Relaxed structures: SnGe

Films of SnGe with (10-10) faces were cut to different thicknesses. Hydrogen caps every broken bond. The in-plane lattice was held at the bulk's, and all atoms relaxed.

SnGe (P63mc), relaxed in LDA (VASP):
{"group": "P6_3mc", "cell": {"a": 4.27, "c": 7.028}, "sites": [["Ge", "2b", "1/3", "2/3", 0.0002], ["Sn", "2b", "1/3", "2/3", 0.3748]]}

The (10-10) surface of SnGe (P63mc), 3.7 Å film, hydrogen-capped, relaxed in LDA (VASP):
8
Lattice="4.2703 0 0 0 7.0284 0 0 0 17.5281" pbc="T T F"
H 2.135 3.843 6.549
H 2.135 0.495 6.75
Sn 2.135 4.406 8.176
Ge 2.135 7.007 8.206
Ge 0 3.492 9.322
Sn 0 0.892 9.352
H 0 4.009 10.778
H 0 0.328 10.979

The (10-10) surface of SnGe (P63mc), 3.7 Å film, hydrogen-capped, relaxed in rev-vdW-DF2 (CP2K):
8
Lattice="4.3969 0 0 0 7.2506 0 0 0 17.5281" pbc="T T F"
H 2.198 4.023 6.469
H 2.198 0.494 6.78
Sn 2.198 4.529 8.129
Ge 2.198 7.201 8.24
Ge 0 3.575 9.288
Sn 0 0.904 9.399
H 0 4.12 10.748
H 0 0.398 11.059

The (10-10) surface of SnGe (P63mc), 7.4 Å film, hydrogen-capped, relaxed in LDA (VASP):
12
Lattice="4.2703 0 0 0 7.0284 0 0 0 21.226" pbc="T T F"
H 2.135 3.834 6.557
H 2.135 0.499 6.749
Sn 2.135 4.401 8.188
Ge 2.135 7.013 8.21
Sn 0 0.886 9.391
Ge 0 3.51 9.388
Sn 0 4.401 11.835
Ge 0 7.024 11.838
Sn 2.135 0.886 13.038
Ge 2.135 3.498 13.016
H 2.135 4.013 14.477
H 2.135 0.32 14.669

The (10-10) surface of SnGe (P63mc), 7.4 Å film, hydrogen-capped, relaxed in rev-vdW-DF2 (CP2K):
12
Lattice="4.3969 0 0 0 7.2506 0 0 0 21.226" pbc="T T F"
H 2.198 3.985 6.461
H 2.198 0.49 6.682
Sn 2.198 4.537 8.112
Ge 2.198 7.224 8.156
Sn 0 0.919 9.357
Ge 0 3.624 9.355
Sn 0 4.544 11.869
Ge 0 7.249 11.871
Sn 2.198 0.911 13.113
Ge 2.198 3.599 13.07
H 2.198 4.116 14.544
H 2.198 0.36 14.765

The (10-10) surface of SnGe (P63mc), 11.1 Å film, hydrogen-capped, relaxed in LDA (VASP):
16
Lattice="4.2703 0 0 0 7.0284 0 0 0 24.9238" pbc="T T F"
H 2.135 3.834 6.558
H 2.135 0.501 6.751
Sn 2.135 4.401 8.189
Ge 2.135 7.013 8.211
Sn 0 0.886 9.397
Ge 0 3.509 9.391
Sn 0 4.394 11.846
Ge 0 7.027 11.85
Sn 2.135 0.88 13.078
Ge 2.135 3.512 13.073
Sn 2.135 4.4 15.527
Ge 2.135 7.023 15.532
Sn 0 0.886 16.735
Ge 0 3.498 16.713
H 0 4.016 18.173
H 0 0.319 18.366

The (10-10) surface of SnGe (P63mc), 11.1 Å film, hydrogen-capped, relaxed in rev-vdW-DF2 (CP2K):
16
Lattice="4.3969 0 0 0 7.2506 0 0 0 24.9238" pbc="T T F"
H 2.198 3.984 6.408
H 2.198 0.491 6.627
Sn 2.198 4.538 8.061
Ge 2.198 7.225 8.103
Sn 0 0.917 9.309
Ge 0 3.62 9.304
Ge 0 -0.001 11.832
Sn 0 4.536 11.828
Sn 2.198 0.911 13.096
Ge 2.198 3.625 13.092
Sn 2.198 4.542 15.615
Ge 2.198 7.246 15.62
Ge 0 3.599 16.821
Sn 0 0.912 16.863
H 0 4.117 18.296
H 0 0.359 18.515
